Orthorhombic YZrNO2 from first principles

This crystal was built from LaZrNO2 (Pmma; itself made from LaTiNO2 by substitution) by replacing La by Y.

How was it computed?
r2SCAN: meta-GGA DFT (VASP), gave the structure
HSE06@PBE: hybrid DFT (GPAW), at the r2SCAN geometry
PBEsol: plane-wave DFT (VASP), relaxed for itself
MACE-MPA-0: machine-learned potential, relaxed for itself

Computing times, on virtual CPUs of a shared server
Method | k-points | One run
r2SCAN (VASP) | 6×8×6 | not given
PBEsol (VASP) | 6×8×6 | not given
rSCAN (VASP) | 6×8×6 | not given
HSE06@PBE (GPAW) | 3×4×3 | 3.3 min on 4 CPUs
MACE-MPA-0 | n/a | under 1 s on 1 CPU
One run is the wall time to compute the 10-atom cell from scratch, at fixed geometry with those k-points, plus any analysis of its bands, orbitals and charges, which differs between methods.

A machine-learned potential finds that this structure, once disturbed, distorts and gains at least 331 meV per atom.

Where are the atoms?
The crystal is orthorhombic, Pmma (No. 51), with a = 5.973 Å, b = 3.874 Å, c = 6.027 Å. Its sites are N 2d (0, 1/2, 1/2); O 2b (0, 1/2, 0), 2e (1/4, 0, 0.168); Zr 2f (1/4, 1/2, 0.273); Y 2e (3/4, 0, 0.194). Zr has 2 N at 2.03 and 4 O at 2.04 to 2.22 Å.

What does the calculation predict?
Property | r2SCAN | HSE06@PBE | PBEsol | MACE-MPA-0
Band gap (eV) | 1.31 | 2.19 | 0.87 | n/a
Formation energy (eV/atom) | −2.762 | n/a | −2.554 | −2.495
Volume per atom (Å³) | 13.95 | n/a | 13.73 | 14.25
Harmonic-mean electron mass (m_e) | 0.475 | n/a | 0.423 | n/a
Harmonic-mean hole mass (m_e) | 0.52 | n/a | 0.49 | n/a

In r2SCAN the gap is indirect; the valence edge is mainly N p; the conduction edge is mainly Y d.

What is known of its stability?
At 0 K, MACE-MPA-0 finds it unstable, with imaginary vibration at the zone centre (down to 281i cm⁻¹).